Crystal record: Li4HfZrO6 (C2)

This crystal was modelled from Li2ZrO3 (C2/c) by replacing 50% of the Zr by Hf in an ordered pattern.

Structure relaxed by PBE in the program VASP. Also run on that structure: the hybrid HSE06@PBE (GPAW) and SCAN (GPAW). Relaxed separately: the machine-learned potential MACE-MPA-0.

Computing times, on virtual CPUs of a shared server
Method | k-points | One run
PBE (VASP) | 6×6×5 | not given
SCAN (GPAW) | 6×6×5 | 8.6 min on 8 CPUs
HSE06@PBE (GPAW) | 3×3×3 | 3.2 min on 2 CPUs
MACE-MPA-0 | n/a | under 1 s on 1 CPU
One run is the wall time to compute the 12-atom cell from scratch, at fixed geometry with those k-points, plus any analysis of its bands, orbitals and charges, which differs between methods.

The HSE06@PBE k-mesh misses a band edge, which was reached by a step of 0.29 eV along the PBE bands.

The crystal is monoclinic (C2). Its primitive cell in extended XYZ format, in Å:
12
Lattice="2.7212 -4.5184 -0.0196 2.7212 4.5184 -0.0196 -2.0697 0 5.0203" pbc="T T T"
Li 2.204 -2.163 1.235
Li 1.169 2.177 3.746
Li 2.204 0.681 1.235
Li 1.169 -0.683 3.746
O 1.369 2.266 -0.007
O 2.156 0.673 4.918
O 3.202 -0.69 2.391
O 1.205 -0.69 0.08
O 0.182 0.673 2.573
O 3.038 2.266 2.478
Hf 2.204 3.703 1.235
Zr 1.169 -3.696 3.746

Li has 6 O at 2.05 to 2.44 Å; Hf has 6 O at 2.07 to 2.11 Å; Zr has 6 O at 2.09 to 2.13 Å.

Band gap (eV): PBE gives 4.14, HSE06@PBE gives 6.03, SCAN gives 4.66
Formation energy (eV/atom): PBE gives −2.804, MACE-MPA-0 gives −2.892
Volume per atom (Å³): PBE gives 10.26, MACE-MPA-0 gives 10.31
Bulk modulus (GPa): MACE-MPA-0 gives 104
Harmonic-mean electron mass (m_e): PBE gives 0.764

In PBE the gap is nearly direct; the valence edge is mainly O p; the conduction edge is mainly Zr d and Hf d.

At 0 K, MACE-MPA-0 finds no imaginary vibration at the zone centre.